Relaxed structures: ScRhPt2

In ScRhPt2, a fraction x of the Rh atoms was replaced by Co. Every composition used one cell of 12 atoms with 3 of these sites, and the atoms and the lattice relaxed.

ScRhPt2 (C2/m), relaxed in PBEsol (our DFT code):
{"group": "C2/m", "cell": {"a": 5.514, "b": 5.514, "c": 3.97, "beta": 90.02}, "sites": [["Pt", "4f", 0.25, 0.25, 0.5], ["Rh", "2b", 0, 0.5, 0], ["Sc", "2a", 0, 0, 0]]}

ScRhPt2 (C2/m), relaxed in SOGGA11 (VASP):
{"group": "C2/m", "cell": {"a": 5.573, "b": 5.574, "c": 4.017, "beta": 90.02}, "sites": [["Pt", "4f", 0.25, 0.25, 0.5], ["Rh", "2b", 0, 0.5, 0], ["Sc", "2a", 0, 0, 0]]}

ScRhPt2 (C2/m), relaxed in r2SCAN (our DFT code):
{"group": "C2/m", "cell": {"a": 5.551, "b": 5.551, "c": 3.996, "beta": 90.02}, "sites": [["Pt", "4f", 0.25, 0.25, 0.5], ["Rh", "2b", 0, 0.5, 0], ["Sc", "2a", 0, 0, 0]]}

ScRhPt2 (C2/m), relaxed in HSE06 (our DFT code):
{"group": "C2/m", "cell": {"a": 5.527, "b": 5.527, "c": 3.997, "beta": 90.01}, "sites": [["Pt", "4f", 0.25, 0.25, 0.5], ["Rh", "2b", 0, 0.5, 0], ["Sc", "2a", 0, 0, 0]]}

ScRhPt2 (C2/m), relaxed in HISS (our DFT code):
{"group": "C2/m", "cell": {"a": 5.507, "b": 5.508, "c": 3.995, "beta": 90.02}, "sites": [["Pt", "4f", 0.25, 0.25, 0.5], ["Rh", "2b", 0, 0.5, 0], ["Sc", "2a", 0, 0, 0]]}

Sc3CoRh2Pt6 (C2/m), spin-polarized, relaxed in SOGGA11 (VASP):
{"group": "C2/m", "cell": {"a": 9.727, "b": 5.579, "c": 6.853, "beta": 90.47}, "sites": [["Co", "2d", 0, 0.5, 0.5], ["Pt", "4f", 0.25, 0.25, 0.5], ["Pt", "8j", 0.0807, 0.2514, 0.17], ["Rh", "4i", 0.1675, 0, 0.8306], ["Sc", "2c", 0, 0, 0.5], ["Sc", "4i", 0.1698, 0.5, 0.8367]]}

Sc3CoRh2Pt6 (C2/m), spin-polarized, relaxed in HISS (our DFT code) (doubtful):
{"group": "C2/m", "cell": {"a": 9.669, "b": 5.58, "c": 6.818, "beta": 90.2}, "sites": [["Co", "2b", 0, 0.5, 0], ["Pt", "4e", 0.25, 0.25, 0], ["Pt", "8j", 0.0785, 0.251, 0.3283], ["Rh", "4i", 0.1694, 0, 0.6703], ["Sc", "2a", 0, 0, 0], ["Sc", "4i", 0.1742, 0.5, 0.6553]]}

Sc3Co2RhPt6 (C2/m), spin-polarized, relaxed in SOGGA11 (VASP):
{"group": "C2/m", "cell": {"a": 9.661, "b": 5.589, "c": 6.839, "beta": 90.24}, "sites": [["Co", "4i", 0.1661, 0.5, 0.1619], ["Pt", "4f", 0.25, 0.25, 0.5], ["Pt", "8j", 0.0869, 0.2515, 0.8373], ["Rh", "2c", 0, 0, 0.5], ["Sc", "2d", 0, 0.5, 0.5], ["Sc", "4i", 0.1626, 0, 0.1709]]}

Sc3Co2RhPt6 (C2/m), spin-polarized, relaxed in r2SCAN (our DFT code):
{"group": "C2/m", "cell": {"a": 9.599, "b": 5.593, "c": 6.797, "beta": 91.07}, "sites": [["Co", "4i", 0.1634, 0.5, 0.1617], ["Pt", "4f", 0.25, 0.25, 0.5], ["Pt", "8j", 0.0883, 0.2513, 0.8383], ["Rh", "2c", 0, 0, 0.5], ["Sc", "2d", 0, 0.5, 0.5], ["Sc", "4i", 0.161, 0, 0.173]]}

Sc3Co2RhPt6 (C2/m), spin-polarized, relaxed in HSE06 (our DFT code) (doubtful):
{"group": "C2/m", "cell": {"a": 9.577, "b": 5.654, "c": 6.814, "beta": 92.23}, "sites": [["Co", "4i", 0.1633, 0.5, 0.1624], ["Pt", "4f", 0.25, 0.25, 0.5], ["Pt", "8j", 0.0905, 0.2506, 0.8386], ["Rh", "2c", 0, 0, 0.5], ["Sc", "2d", 0, 0.5, 0.5], ["Sc", "4i", 0.1571, 0, 0.1778]]}

Sc3Co2RhPt6 (C2/m), spin-polarized, relaxed in HISS (our DFT code) (doubtful):
{"group": "C2/m", "cell": {"a": 9.536, "b": 5.67, "c": 6.813, "beta": 92.78}, "sites": [["Co", "4i", 0.1637, 0.5, 0.1639], ["Pt", "4f", 0.25, 0.25, 0.5], ["Pt", "8j", 0.0912, 0.2505, 0.8387], ["Rh", "2c", 0, 0, 0.5], ["Sc", "2d", 0, 0.5, 0.5], ["Sc", "4i", 0.1562, 0, 0.1788]]}

ScCoPt2 (P4/mmm), spin-polarized, relaxed in SOGGA11 (VASP):
{"group": "P4/mmm", "cell": {"a": 3.96, "c": 3.884}, "sites": [["Co", "1c", 0.5, 0.5, 0], ["Pt", "2e", 0, 0.5, 0.5], ["Sc", "1a", 0, 0, 0]]}

ScCoPt2 (started in P4/mmm), spin-polarized, relaxed in r2SCAN (our DFT code):
{"group": "C2/m", "cell": {"a": 5.604, "b": 5.605, "c": 3.821, "beta": 90.04}, "sites": [["Co", "2b", 0, 0.5, 0], ["Pt", "4f", 0.25, 0.25, 0.5], ["Sc", "2a", 0, 0, 0]]}

ScCoPt2 (started in P4/mmm), spin-polarized, relaxed in HSE06 (our DFT code) (doubtful):
{"group": "C2/m", "cell": {"a": 5.684, "b": 5.684, "c": 3.79, "beta": 90.03}, "sites": [["Co", "2b", 0, 0.5, 0], ["Pt", "4f", 0.25, 0.25, 0.5], ["Sc", "2a", 0, 0, 0]]}

ScCoPt2 (started in P4/mmm), spin-polarized, relaxed in HISS (our DFT code) (doubtful):
{"group": "C2/m", "cell": {"a": 5.711, "b": 5.711, "c": 3.762, "beta": 90.04}, "sites": [["Co", "2b", 0, 0.5, 0], ["Pt", "4f", 0.25, 0.25, 0.5], ["Sc", "2a", 0, 0, 0]]}
